Crystal record: Ba4Pd2CuAuP4 (Imm2)

Ba4Pd2CuAuP4 was built from Ba2PdCuP2 (P-6m2) by replacing 50% of the Cu by Au in an ordered pattern.

How was it computed?
The DFT code relaxed the cell in r2SCAN, with the DFT code's soft PAW datasets, plane waves to 500 eV, Gaussian smearing of 0.1 eV. A copy was also relaxed with the hybrid HSE06 and PBEsol.

Computing times, on virtual CPUs of a shared AMD EPYC server
Method | k-points | One run
r2SCAN | 7×7×7 | 4.5 min on 1 CPU
PBEsol | 7×7×7 | 2.9 min on 1 CPU
r2SCAN+SOC | 7×7×7 | 4.6 min on 6 CPUs
HSE06 | 7×7×7 | 1.8 min on 16 CPUs
PBEsol+DMFT (w2dynamics) | 8×8×8 | not given
One run is the wall time to compute the 12-atom cell from scratch, at fixed geometry with those k-points, plus any analysis of its bands, orbitals and charges, which differs between methods. DMFT's k-points and times are for primitive cells, which can have fewer atoms, and one run covers its bands and all the iterations of its loop.

The formation energy's elemental references include orthorhombic P. HSE06 tends to make a metal's bands too wide and its moments too large, so a GGA is often nearer to measurement. The density of states is a broadened average over interpolated bands, and can be 20% or more from the value at the Fermi level itself.

Where are the atoms?
{"space_group": "Imm2 (No. 44)", "abc_angstrom": [4.247, 18.763, 7.376], "angles": [90, 90, 90], "sites": [["P", "2b", 0.5, 0, 0.1499], ["P", "2a", 0, 0, 0.6796], ["P", "4d", 0, 0.2495, 0.3337], ["Au", "2a", 0, 0, 0.3356], ["Cu", "2b", 0, 0.5, 0.3322], ["Pd", "4d", 0, 0.25, 0.6668], ["Ba", "4d", 0, 0.3735, 0.0011], ["Ba", "4d", 0, 0.128, 0.9997]]}

What does the calculation predict?
Property | Method and value
Formation energy (eV/atom) | r2SCAN gives −1.031, HSE06 gives −1.010, PBEsol gives −0.934
Volume per atom (Å³) | r2SCAN gives 24.49, HSE06 gives 24.44, PBEsol gives 23.57
Bulk modulus (GPa) | PBEsol gives 72
Density of states within 0.4 eV of E_F (states/eV per atom) | r2SCAN gives 0.28, HSE06 gives 0.21, PBEsol gives 0.33
Shear modulus (GPa) | PBEsol gives 36
Debye temperature from elasticity (K) | PBEsol gives 269

It has no band gap in r2SCAN. It has none in HSE06 either. Dynamical mean-field theory (PBEsol+DMFT in w2dynamics; U = 5.1 eV and J = 0.7 eV on Pd d; a static U of 2 eV on P p) describes the paramagnet at 600 K. Such results depend on U and J, and some true Mott insulators stay metals. The paramagnet is a Fermi liquid. It has a mass enhancement of 1.0 and no large unscreened d moment.

What is known of its stability?
At 0 K, r2SCAN finds no imaginary vibration at the zone centre.